Relaxed structures: CuIn4GaS8

Biaxial strain was applied to CuIn4GaS8 in the (111) plane. Positive strain is tensile. The atoms and the rest of the lattice relaxed, so that the only stress is the imposed one.

CuIn4GaS8 (F-43m), -2% biaxial strain in the (111) plane, relaxed in PBE (GPAW):
{"group": "R3m", "cell": {"a": 7.414, "c": 18.803}, "sites": [["Cu", "3a", 0, 0, 0.503], ["Ga", "3a", 0, 0, 0.249], ["In", "3a", 0, 0, 0.8683], ["In", "9b", 0.0147, 0.5074, 0.3771], ["S", "3a", 0, 0, 0.1219], ["S", "3a", 0, 0, 0.6268], ["S", "9b", 0.0117, 0.5059, 0.6256], ["S", "9b", 0.1675, 0.3349, 0.4576]]}

CuIn4GaS8 (F-43m), -1% biaxial strain in the (111) plane, relaxed in PBE (GPAW):
{"group": "R3m", "cell": {"a": 7.49, "c": 18.666}, "sites": [["Cu", "3a", 0, 0, 0.4986], ["Ga", "3a", 0, 0, 0.7505], ["In", "3a", 0, 0, 0.1313], ["In", "9b", 0.1744, 0.3488, 0.9563], ["S", "3a", 0, 0, 0.3734], ["S", "3a", 0, 0, 0.8785], ["S", "9b", 0.0028, 0.5014, 0.8756], ["S", "9b", 0.1722, 0.3444, 0.7074]]}

CuIn4GaS8 (F-43m), +1% biaxial strain in the (111) plane, relaxed in PBE (GPAW):
{"group": "R3m", "cell": {"a": 7.641, "c": 18.4}, "sites": [["Cu", "3a", 0, 0, 0.5011], ["Ga", "3a", 0, 0, 0.7495], ["In", "3a", 0, 0, 0.1308], ["In", "9b", 0.175, 0.3499, 0.9564], ["S", "3a", 0, 0, 0.3736], ["S", "3a", 0, 0, 0.8793], ["S", "9b", 0.0051, 0.5025, 0.8755], ["S", "9b", 0.1716, 0.3433, 0.7067]]}

CuIn4GaS8 (F-43m), +2% biaxial strain in the (111) plane, relaxed in PBE (GPAW):
{"group": "R3m", "cell": {"a": 7.717, "c": 18.272}, "sites": [["Cu", "3a", 0, 0, 0.5021], ["Ga", "3a", 0, 0, 0.7491], ["In", "3a", 0, 0, 0.1305], ["In", "9b", 0.1752, 0.3504, 0.9565], ["S", "3a", 0, 0, 0.3737], ["S", "3a", 0, 0, 0.8797], ["S", "9b", 0.0062, 0.5031, 0.8754], ["S", "9b", 0.1714, 0.3428, 0.7063]]}

CuIn4GaS8 (F-43m), +2% biaxial strain in the (111) plane, other dimensions held, relaxed in PBE (GPAW):
{"group": "R3m", "cell": {"a": 7.717, "c": 18.531}, "sites": [["Cu", "3a", 0, 0, 0.501], ["Ga", "3a", 0, 0, 0.7495], ["In", "3a", 0, 0, 0.1309], ["In", "9b", 0.1751, 0.3503, 0.9564], ["S", "3a", 0, 0, 0.3732], ["S", "3a", 0, 0, 0.8794], ["S", "9b", 0.0066, 0.5033, 0.8757], ["S", "9b", 0.1718, 0.3436, 0.7066]]}
